Crystal record: Cu2Zn2Ge (P-3m1)

This crystal was modelled from Ni2Zn2Ge (P-3m1) by replacing Ni by Cu.

r2SCAN: meta-GGA DFT (our DFT code), gave the structure
HSE06: hybrid DFT (our DFT code), relaxed for itself
PBEsol: plane-wave DFT (our DFT code), relaxed for itself
RPA@r2SCAN: random-phase approximation (VASP), at the r2SCAN geometry

Computing times, on virtual CPUs of a shared AMD EPYC server
Method | k-points | One run
r2SCAN (our DFT code) | 10×10×7 | 37 s on 1 CPU
r2SCAN (GPAW) | 10×10×7 | not given
PBEsol (our DFT code) | 10×10×7 | 33 s on 1 CPU
r2SCAN (our DFT code, second run) | 10×10×7 | 22 s on 1 CPU
HSE12s (our DFT code) | 10×10×7 | 82 s on 6 CPUs
HSE06 (our DFT code) | 10×10×7 | 1.8 min on 6 CPUs
RPA@r2SCAN (VASP) | n/a | not given
One run is the wall time to compute the 5-atom cell from scratch, at fixed geometry with those k-points, plus any analysis of its bands, orbitals and charges, which differs between methods. The RPA's time for a cell covers about twenty starts of its program, on the primitive cell and several k-meshes, which count as one run.

The RPA's numerical error is about 5 meV per atom in a crystal with a clear gap and 15 in one without, or at times three times that, so it doesn't resolve smaller differences. HSE06 tends to make a metal's bands too wide and its moments too large, so a GGA is often nearer to measurement. The density of states is a broadened average over interpolated bands, and can be 20% or more from the value at the Fermi level itself.

Method | Formation energy (eV/atom) | Volume per atom (Å³) | Bulk modulus (GPa) | Density of states within 0.4 eV of E_F (states/eV per atom)
r2SCAN | 0.021 | 14.42 | n/a | 0.23
HSE06 | 0.007 | 14.91 | n/a | 0.20
PBEsol | 0.000 | 14.26 | 110 | 0.24
RPA@r2SCAN | 0.002 | n/a | n/a | n/a

It has no band gap in r2SCAN. It has none in HSE12s or HSE06 either.

At 0 K, PBEsol finds no imaginary vibration at the zone centre. In r2SCAN it is unstable against its elements.

The crystal is trigonal, P-3m1 (No. 164), with a = 4.061 Å, c = 5.050 Å. Its sites are Cu 2d (1/3, 2/3, 0.142); Zn 2d (2/3, 1/3, 0.372); Ge 1a (0, 0, 0).